Relaxed structures: GeSi2N4

One point defect at a time was put into GeSi2N4: N vacancy (site 2 of 4); Ge vacancy. The perfect cell has 28 atoms. Its lattice was held, and the atoms relaxed.

A neutral N vacancy (site 2 of 4) in GeSi2N4 (P21/m), 28-atom cell, spin-polarized, relaxed in LDA (VASP):
27
Lattice="0 -5.9004 0 7.7576 0 0.0181 -3.8631 2.9502 6.6616" pbc="T T T"
N 5.295 -5.163 0.196
N 5.255 -2.213 0.185
Si 5.234 -3.686 1.124
Si 5.234 -0.739 1.124
Si 2.279 -3.682 1.571
Si 2.279 -0.743 1.571
N 1.449 -2.213 1.994
N 1.463 0.738 1.983
N -1.13 -3.684 2.134
N -1.13 -0.741 2.134
N 3.88 -3.683 2.178
N 3.88 -0.743 2.178
Ge -0.247 -2.213 2.713
Ge -0.239 0.738 2.65
Ge 4.204 -3.791 4.02
Ge 4.204 -0.634 4.02
N 0.025 -2.213 4.517
N 4.998 -2.213 4.539
N -0.019 0.738 4.467
N 2.43 -3.701 4.678
N 2.43 -0.724 4.678
Si 1.65 -2.213 5.13
Si 1.611 0.738 5.119
Si -1.374 -2.213 5.528
Si -1.315 0.738 5.577
N -1.416 -0.73 6.483
N -1.416 2.205 6.483

A neutral Ge vacancy in GeSi2N4 (P21/m), 28-atom cell, spin-polarized, relaxed in LDA (VASP):
27
Lattice="0 -5.9004 0 7.7576 0 0.0181 -3.8631 2.9502 6.6616" pbc="T T T"
N 5.353 -5.163 0.217
N 5.353 -2.212 0.217
Si 5.321 -3.688 1.146
Si 5.279 -0.738 1.132
Si 2.252 -0.738 1.536
Si 2.244 -3.688 1.619
N 1.452 -2.198 2.024
N 1.452 0.723 2.024
N -1.048 -3.688 2.125
N 3.884 -3.688 2.056
N -1.099 -0.738 2.14
N 3.869 -0.738 2.138
Ge -0.248 -2.204 2.741
Ge -0.248 0.729 2.741
Ge 4.083 -0.738 3.968
N 0.011 -2.173 4.549
N 5.071 -2.142 4.466
N 0.011 0.698 4.549
N 5.071 0.667 4.466
N 2.31 -3.688 4.605
N 2.408 -0.738 4.687
Si 1.652 -2.226 5.145
Si 1.652 0.751 5.145
Si -1.409 -2.205 5.546
Si -1.409 0.73 5.546
N -1.436 -0.738 6.538
N -1.436 2.213 6.469
